Relaxed structures: PbGeSn2S3Se

In PbGeSn2S3Se, every Ge atom was replaced by Mg, Cd or Hg. Each began in the structure of PbGeSn2S3Se, and the atoms and the lattice relaxed within its symmetry.

PbGeSn2S3Se (Pm), relaxed in LDA (CP2K):
{"group": "Pm", "cell": {"a": 6.991, "b": 3.988, "c": 7.072, "beta": 108.37}, "sites": [["Ge", "1b", 0.4843, 0.5, 0.9763], ["Pb", "1a", 0.492, 0, 0.4829], ["S", "1a", 0.2807, 0, 0.7882], ["S", "1a", 0.7626, 0, 0.26], ["S", "1b", 0.2418, 0.5, 0.2496], ["Se", "1b", 0.7415, 0.5, 0.7695], ["Sn", "1a", 0.0072, 0, 0.9987], ["Sn", "1b", 0.99, 0.5, 0.4748]]}

HgPbSn2S3Se (Pm), relaxed in SOGGA (VASP):
{"group": "Pm", "cell": {"a": 6.944, "b": 4.112, "c": 6.98, "beta": 107.11}, "sites": [["Hg", "1b", 0.9747, 0.5, 0.4641], ["Pb", "1a", 0.4934, 0, 0.4985], ["S", "1a", 0.2653, 0, 0.7779], ["S", "1a", 0.746, 0, 0.2422], ["S", "1b", 0.2428, 0.5, 0.2587], ["Se", "1b", 0.7754, 0.5, 0.7515], ["Sn", "1a", 0.0105, 0, 0.0091], ["Sn", "1b", 0.492, 0.5, 0.9981]]}

HgPbSn2S3Se (Pm), relaxed in r2SCAN (VASP):
{"group": "Pm", "cell": {"a": 7.083, "b": 4.183, "c": 7.253, "beta": 104.56}, "sites": [["Hg", "1b", 0.9463, 0.5, 0.4305], ["Pb", "1a", 0.483, 0, 0.4929], ["S", "1a", 0.286, 0, 0.8065], ["S", "1a", 0.7443, 0, 0.2531], ["S", "1b", 0.2509, 0.5, 0.2762], ["Se", "1b", 0.7949, 0.5, 0.75], ["Sn", "1a", 0.0042, 0, 0.9906], ["Sn", "1b", 0.4904, 0.5, 0.0001]]}

HgPbSn2S3Se (Pm), relaxed in LDA (CP2K):
{"group": "Pm", "cell": {"a": 6.919, "b": 4.084, "c": 6.935, "beta": 108.06}, "sites": [["Hg", "1b", 0.9996, 0.5, 0.49], ["Pb", "1a", 0.4925, 0, 0.4948], ["S", "1a", 0.255, 0, 0.7634], ["S", "1a", 0.7471, 0, 0.2426], ["S", "1b", 0.2391, 0.5, 0.2528], ["Se", "1b", 0.7639, 0.5, 0.7484], ["Sn", "1a", 0.006, 0, 0.0074], ["Sn", "1b", 0.4968, 0.5, 0.0007]]}

CdPbSn2S3Se (Pm), held on the lattice of PbGeSn2S3Se, relaxed in PBEsol (our DFT code):
{"group": "Pm", "cell": {"a": 7.089, "b": 4.03, "c": 7.16, "beta": 108.31}, "sites": [["Cd", "1b", 0.9831, 0.5, 0.475], ["Pb", "1a", 0.4958, 0, 0.494], ["S", "1a", 0.2497, 0, 0.753], ["S", "1a", 0.7747, 0, 0.2661], ["S", "1b", 0.2405, 0.5, 0.2602], ["Se", "1b", 0.77, 0.5, 0.7545], ["Sn", "1a", 0.0056, 0, 0.0152], ["Sn", "1b", 0.4806, 0.5, 0.9822]]}
